Relaxed structures: CaSn4Se5

Shear strain was applied to CaSn4Se5 between [0001] and [11-20]. The strain is the decrease of the right angle between them, in hundredths of a radian. Indices refer to the conventional cell of the ordered crystal (R-3m). On the cubic axes of the simpler crystal in which Ca and Sn aren't told apart, [0001] is of the type <111> and [11-20] is of the type <110>. Only the atoms relaxed in the strained cells.

CaSn4Se5 (R-3m), relaxed in HSE06 (VASP):
{"group": "R-3m", "cell": {"a": 4.248, "c": 52.291}, "sites": [["Ca", "3a", 0, 0, 0], ["Se", "3b", 0, 0, 0.5], ["Se", "6c", 0, 0, 0.1001], ["Se", "6c", 0, 0, 0.3008], ["Sn", "6c", 0, 0, 0.2], ["Sn", "6c", 0, 0, 0.4]]}

CaSn4Se5 (R-3m), relaxed in BEEF-vdW (VASP):
{"group": "R-3m", "cell": {"a": 4.326, "c": 53.158}, "sites": [["Ca", "3a", 0, 0, 0], ["Se", "3b", 0, 0, 0.5], ["Se", "6c", 0, 0, 0.0998], ["Se", "6c", 0, 0, 0.3014], ["Sn", "6c", 0, 0, 0.2001], ["Sn", "6c", 0, 0, 0.3997]]}

CaSn4Se5 (R-3m), +1.2% shear strain between [0001] and [11-20], relaxed in HSE06 (VASP):
{"group": "P-1", "cell": {"a": 4.249, "b": 4.249, "c": 17.571, "alpha": 89.66, "beta": 83.4, "gamma": 60.0}, "sites": [["Ca", "1a", 0, 0, 0], ["Se", "1g", 0, 0.5, 0.5], ["Se", "2i", 0.2007, 0.8993, 0.6997], ["Se", "2i", 0.3993, 0.2999, 0.9024], ["Sn", "2i", 0.1997, 0.4007, 0.2], ["Sn", "2i", 0.3998, 0.8003, 0.4]]}

CaSn4Se5 (R-3m), +1.2% shear strain between [0001] and [11-20], relaxed in PBEsol (VASP):
{"group": "P-1", "cell": {"a": 4.208, "b": 4.208, "c": 17.389, "alpha": 89.66, "beta": 83.39, "gamma": 60.0}, "sites": [["Ca", "1a", 0, 0, 0], ["Se", "1g", 0, 0.5, 0.5], ["Se", "2i", 0.2008, 0.8993, 0.6998], ["Se", "2i", 0.3992, 0.2998, 0.9028], ["Sn", "2i", 0.1988, 0.4012, 0.2002], ["Sn", "2i", 0.3995, 0.8005, 0.4002]]}

CaSn4Se5 (R-3m), +1.2% shear strain between [0001] and [11-20], relaxed in r2SCAN (VASP):
{"group": "P-1", "cell": {"a": 4.256, "b": 4.256, "c": 17.583, "alpha": 89.66, "beta": 83.39, "gamma": 60.0}, "sites": [["Ca", "1a", 0, 0, 0], ["Se", "1g", 0, 0.5, 0.5], ["Se", "2i", 0.2009, 0.8991, 0.6998], ["Se", "2i", 0.3989, 0.3001, 0.9029], ["Sn", "2i", 0.1979, 0.402, 0.2001], ["Sn", "2i", 0.3991, 0.8008, 0.4002]]}

CaSn4Se5 (R-3m), +1.2% shear strain between [0001] and [11-20], relaxed in BEEF-vdW (VASP):
{"group": "P-1", "cell": {"a": 4.327, "b": 4.327, "c": 17.864, "alpha": 89.66, "beta": 83.39, "gamma": 60.0}, "sites": [["Ca", "1a", 0, 0, 0], ["Se", "1g", 0, 0.5, 0.5], ["Se", "2i", 0.2007, 0.8992, 0.7005], ["Se", "2i", 0.3984, 0.3002, 0.9042], ["Sn", "2i", 0.1969, 0.403, 0.1992], ["Sn", "2i", 0.3987, 0.8012, 0.3998]]}

CaSn4Se5 (R-3m), +2.4% shear strain between [0001] and [11-20], relaxed in HSE06 (VASP):
{"group": "P-1", "cell": {"a": 4.249, "b": 4.249, "c": 17.546, "alpha": 89.32, "beta": 83.73, "gamma": 60.0}, "sites": [["Ca", "1a", 0, 0, 0], ["Se", "1g", 0, 0.5, 0.5], ["Se", "2i", 0.2015, 0.8985, 0.6996], ["Se", "2i", 0.4004, 0.2987, 0.9023], ["Sn", "2i", 0.1978, 0.4024, 0.2001], ["Sn", "2i", 0.3991, 0.8011, 0.4001]]}

CaSn4Se5 (R-3m), +2.4% shear strain between [0001] and [11-20], relaxed in PBEsol (VASP):
{"group": "P-1", "cell": {"a": 4.208, "b": 4.208, "c": 17.365, "alpha": 89.32, "beta": 83.73, "gamma": 60.0}, "sites": [["Ca", "1a", 0, 0, 0], ["Se", "1g", 0, 0.5, 0.5], ["Se", "2i", 0.2015, 0.8985, 0.6998], ["Se", "2i", 0.4004, 0.2987, 0.9028], ["Sn", "2i", 0.1972, 0.4027, 0.2003], ["Sn", "2i", 0.3989, 0.801, 0.4002]]}

CaSn4Se5 (R-3m), +2.4% shear strain between [0001] and [11-20], relaxed in r2SCAN (VASP):
{"group": "P-1", "cell": {"a": 4.256, "b": 4.256, "c": 17.559, "alpha": 89.32, "beta": 83.73, "gamma": 60.0}, "sites": [["Ca", "1a", 0, 0, 0], ["Se", "1g", 0, 0.5, 0.5], ["Se", "2i", 0.2014, 0.8987, 0.6998], ["Se", "2i", 0.3996, 0.2994, 0.9029], ["Sn", "2i", 0.1966, 0.4033, 0.2002], ["Sn", "2i", 0.3987, 0.8013, 0.4002]]}

CaSn4Se5 (R-3m), +2.4% shear strain between [0001] and [11-20], relaxed in BEEF-vdW (VASP):
{"group": "P-1", "cell": {"a": 4.327, "b": 4.327, "c": 17.839, "alpha": 89.32, "beta": 83.72, "gamma": 60.0}, "sites": [["Ca", "1a", 0, 0, 0], ["Se", "1g", 0, 0.5, 0.5], ["Se", "2i", 0.2009, 0.899, 0.7005], ["Se", "2i", 0.3988, 0.2998, 0.9042], ["Sn", "2i", 0.197, 0.403, 0.1992], ["Sn", "2i", 0.3988, 0.8011, 0.3998]]}

CaSn4Se5 (R-3m), +3.6% shear strain between [0001] and [11-20], relaxed in HSE06 (VASP):
{"group": "P-1", "cell": {"a": 4.249, "b": 4.249, "c": 17.523, "alpha": 88.98, "beta": 84.07, "gamma": 60.01}, "sites": [["Ca", "1a", 0, 0, 0], ["Se", "1g", 0, 0.5, 0.5], ["Se", "2i", 0.2024, 0.8976, 0.6996], ["Se", "2i", 0.4015, 0.2977, 0.9023], ["Sn", "2i", 0.196, 0.4039, 0.2001], ["Sn", "2i", 0.3984, 0.8018, 0.4001]]}

CaSn4Se5 (R-3m), +3.6% shear strain between [0001] and [11-20], relaxed in PBEsol (VASP):
{"group": "P-1", "cell": {"a": 4.208, "b": 4.208, "c": 17.342, "alpha": 88.98, "beta": 84.06, "gamma": 60.01}, "sites": [["Ca", "1a", 0, 0, 0], ["Se", "1g", 0, 0.5, 0.5], ["Se", "2i", 0.2024, 0.8976, 0.6997], ["Se", "2i", 0.4016, 0.2974, 0.9027], ["Sn", "2i", 0.1953, 0.4045, 0.2003], ["Sn", "2i", 0.3982, 0.8017, 0.4002]]}

CaSn4Se5 (R-3m), +3.6% shear strain between [0001] and [11-20], relaxed in r2SCAN (VASP):
{"group": "P-1", "cell": {"a": 4.256, "b": 4.256, "c": 17.535, "alpha": 88.98, "beta": 84.06, "gamma": 60.01}, "sites": [["Ca", "1a", 0, 0, 0], ["Se", "1g", 0, 0.5, 0.5], ["Se", "2i", 0.2022, 0.8979, 0.6998], ["Se", "2i", 0.4004, 0.2987, 0.9029], ["Sn", "2i", 0.1946, 0.4053, 0.2002], ["Sn", "2i", 0.3979, 0.8021, 0.4002]]}

CaSn4Se5 (R-3m), +3.6% shear strain between [0001] and [11-20], relaxed in BEEF-vdW (VASP):
{"group": "P-1", "cell": {"a": 4.327, "b": 4.327, "c": 17.815, "alpha": 88.98, "beta": 84.06, "gamma": 60.01}, "sites": [["Ca", "1a", 0, 0, 0], ["Se", "1g", 0, 0.5, 0.5], ["Se", "2i", 0.2016, 0.8983, 0.7005], ["Se", "2i", 0.3996, 0.2991, 0.9042], ["Sn", "2i", 0.1953, 0.4048, 0.1992], ["Sn", "2i", 0.3981, 0.8019, 0.3998]]}
